Relaxed structures: K2TaNbO6

Biaxial strain was applied to K2TaNbO6 in the (001) plane. Positive strain is tensile. The atoms and the rest of the lattice relaxed, so that the only stress is the imposed one.

K2TaNbO6 (Amm2), relaxed in PBEsol (VASP):
{"group": "Amm2", "cell": {"a": 3.982, "b": 7.964, "c": 8.031}, "sites": [["K", "4e", 0.5, 0.2493, 0.2468], ["Nb", "2a", 0, 0, 0.502], ["O", "2a", 0, 0, 0.2396], ["O", "2a", 0, 0, 0.7395], ["O", "2b", 0.5, 0, 0.4903], ["O", "2b", 0.5, 0, 0.9891], ["O", "4d", 0, 0.2497, 0.4897], ["Ta", "2a", 0, 0, 0.0012]]}

K2TaNbO6 (Amm2), -1.5% biaxial strain in the (001) plane, relaxed in PBEsol (VASP):
{"group": "Amm2", "cell": {"a": 3.922, "b": 7.845, "c": 8.157}, "sites": [["K", "4e", 0.5, 0.2491, 0.2489], ["Nb", "2a", 0, 0, 0.5074], ["O", "2a", 0, 0, 0.2371], ["O", "2a", 0, 0, 0.7376], ["O", "2b", 0.5, 0, 0.4882], ["O", "2b", 0.5, 0, 0.9862], ["O", "4d", 0, 0.2493, 0.4872], ["Ta", "2a", 0, 0, 0.006]]}

K2TaNbO6 (Amm2), -0.75% biaxial strain in the (001) plane, relaxed in PBEsol (VASP):
{"group": "Amm2", "cell": {"a": 3.952, "b": 7.904, "c": 8.087}, "sites": [["K", "4e", 0.5, 0.2491, 0.248], ["Nb", "2a", 0, 0, 0.5046], ["O", "2a", 0, 0, 0.2384], ["O", "2a", 0, 0, 0.7385], ["O", "2b", 0.5, 0, 0.4892], ["O", "2b", 0.5, 0, 0.9876], ["O", "4d", 0, 0.2496, 0.4885], ["Ta", "2a", 0, 0, 0.0035]]}

K2TaNbO6 (Amm2), +0.75% biaxial strain in the (001) plane, relaxed in PBEsol (VASP):
{"group": "Amm2", "cell": {"a": 4.012, "b": 8.024, "c": 7.983}, "sites": [["K", "4e", 0.5, 0.2495, 0.2458], ["Nb", "2a", 0, 0, 0.4997], ["O", "2a", 0, 0, 0.2408], ["O", "2a", 0, 0, 0.7403], ["O", "2b", 0.5, 0, 0.4912], ["O", "2b", 0.5, 0, 0.9903], ["O", "4d", 0, 0.2499, 0.4908], ["Ta", "2a", 0, 0, 0.9992]]}

K2TaNbO6 (Amm2), +1.5% biaxial strain in the (001) plane, relaxed in PBEsol (VASP):
{"group": "Amm2", "cell": {"a": 4.041, "b": 8.084, "c": 7.947}, "sites": [["K", "4e", 0.5, 0.2497, 0.2447], ["Nb", "2a", 0, 0, 0.4967], ["O", "2a", 0, 0, 0.2422], ["O", "2a", 0, 0, 0.7415], ["O", "2b", 0.5, 0, 0.4923], ["O", "2b", 0.5, 0, 0.9919], ["O", "4d", 0, 0.2499, 0.9921], ["Ta", "2a", 0, 0, 0.9965]]}

K2TaNbO6 (Amm2), +1.5% biaxial strain in the (001) plane, other dimensions held, relaxed in PBEsol (VASP):
{"group": "Amm2", "cell": {"a": 4.041, "b": 8.084, "c": 8.031}, "sites": [["K", "4e", 0.5, 0.2494, 0.2463], ["Nb", "2a", 0, 0, 0.5005], ["O", "2a", 0, 0, 0.2397], ["O", "2a", 0, 0, 0.7392], ["O", "2b", 0.5, 0, 0.4913], ["O", "2b", 0.5, 0, 0.9902], ["O", "4d", 0, 0.25, 0.9907], ["Ta", "2a", 0, 0, 0.9999]]}
